Relaxed structures: EuOF

Films of EuOF with (0001) faces were cut to different thicknesses. Each has the bulk's composition, and bare surfaces. The in-plane lattice was held at the bulk's, and all atoms relaxed.

EuOF (R-3m), spin-polarized, relaxed in r2SCAN (VASP):
{"group": "R-3m", "cell": {"a": 3.893, "c": 19.256}, "sites": [["Eu", "6c", 0, 0, 0.2422], ["F", "6c", 0, 0, 0.3704], ["O", "6c", 0, 0, 0.1224]]}

The (0001) surface of EuOF (R-3m), 6.4 Å film, spin-polarized, relaxed in PBEsol (VASP):
6
Lattice="3.8717 0 0 -1.9359 3.353 0 0 0 17.713" pbc="T T F"
O 0 2.235 6.538
Eu 0 0 7.13
F 1.936 1.118 8.189
F 0 0 9.524
Eu 1.936 1.118 10.583
O 0 2.235 11.175

The (0001) surface of EuOF (R-3m), 6.4 Å film, spin-polarized, relaxed in r2SCAN (VASP):
6
Lattice="3.8927 0 0 -1.9463 3.3711 0 0 0 17.713" pbc="T T F"
O 0 2.247 6.535
Eu 0 0 7.127
F 1.946 1.124 8.183
F 0 0 9.53
Eu 1.946 1.124 10.586
O 0 2.247 11.178

The (0001) surface of EuOF (R-3m), 12.8 Å film, spin-polarized, relaxed in PBEsol (VASP):
12
Lattice="3.8717 0 0 -1.9359 3.353 0 0 0 24.1075" pbc="T T F"
O 0 2.235 6.53
Eu 0 0 7.126
F 1.936 1.118 8.166
F 0 0 9.551
Eu 1.936 1.118 10.605
O 0 2.235 11.21
O 1.936 1.118 12.898
Eu 0 2.235 13.502
F 0 0 14.556
F 0 2.235 15.941
Eu 0 0 16.981
O 1.936 1.118 17.578

The (0001) surface of EuOF (R-3m), 12.8 Å film, spin-polarized, relaxed in r2SCAN (VASP):
12
Lattice="3.8927 0 0 -1.9463 3.3711 0 0 0 24.1075" pbc="T T F"
O 0 2.247 6.518
Eu 0 0 7.111
F 1.946 1.124 8.154
F 0 0 9.543
Eu 1.946 1.124 10.597
O 0 2.247 11.2
O 1.946 1.124 12.908
Eu 0 2.247 13.51
F 0 0 14.565
F 0 2.247 15.954
Eu 0 0 16.997
O 1.946 1.124 17.59
